Relaxed structures: ScAl3O6

Biaxial strain was applied to ScAl3O6 in the (0001) plane. Positive strain is tensile. The atoms and the rest of the lattice relaxed, so that the only stress is the imposed one.

ScAl3O6 (R3), -0.5% biaxial strain in the (0001) plane, relaxed in PBEsol (VASP):
{"group": "R3", "cell": {"a": 4.896, "c": 13.266}, "sites": [["Al", "3a", 0, 0, 0.3479], ["Al", "3a", 0, 0, 0.6492], ["Al", "3a", 0, 0, 0.8542], ["O", "9b", 0.0232, 0.3481, 0.9211], ["O", "9b", 0.0616, 0.7047, 0.4163], ["Sc", "3a", 0, 0, 0.1363]]}

ScAl3O6 (R3), -1% biaxial strain in the (0001) plane, relaxed in PBEsol (VASP):
{"group": "R3", "cell": {"a": 4.872, "c": 13.312}, "sites": [["Al", "3a", 0, 0, 0.3475], ["Al", "3a", 0, 0, 0.6495], ["Al", "3a", 0, 0, 0.8541], ["O", "9b", 0.0227, 0.348, 0.9211], ["O", "9b", 0.0615, 0.7049, 0.4163], ["Sc", "3a", 0, 0, 0.1368]]}

ScAl3O6 (R3), -1.5% biaxial strain in the (0001) plane, relaxed in PBEsol (VASP):
{"group": "R3", "cell": {"a": 4.847, "c": 13.355}, "sites": [["Al", "3a", 0, 0, 0.3471], ["Al", "3a", 0, 0, 0.6497], ["Al", "3a", 0, 0, 0.8539], ["O", "9b", 0.0224, 0.3477, 0.9212], ["O", "9b", 0.0613, 0.7052, 0.4162], ["Sc", "3a", 0, 0, 0.1371]]}

ScAl3O6 (R3), -1.5% biaxial strain in the (0001) plane, other dimensions held, relaxed in PBEsol (VASP):
{"group": "R3", "cell": {"a": 4.847, "c": 13.223}, "sites": [["Al", "3a", 0, 0, 0.3473], ["Al", "3a", 0, 0, 0.6493], ["Al", "3a", 0, 0, 0.854], ["O", "9b", 0.0229, 0.3477, 0.9212], ["O", "9b", 0.0623, 0.7061, 0.4166], ["Sc", "3a", 0, 0, 0.1361]]}
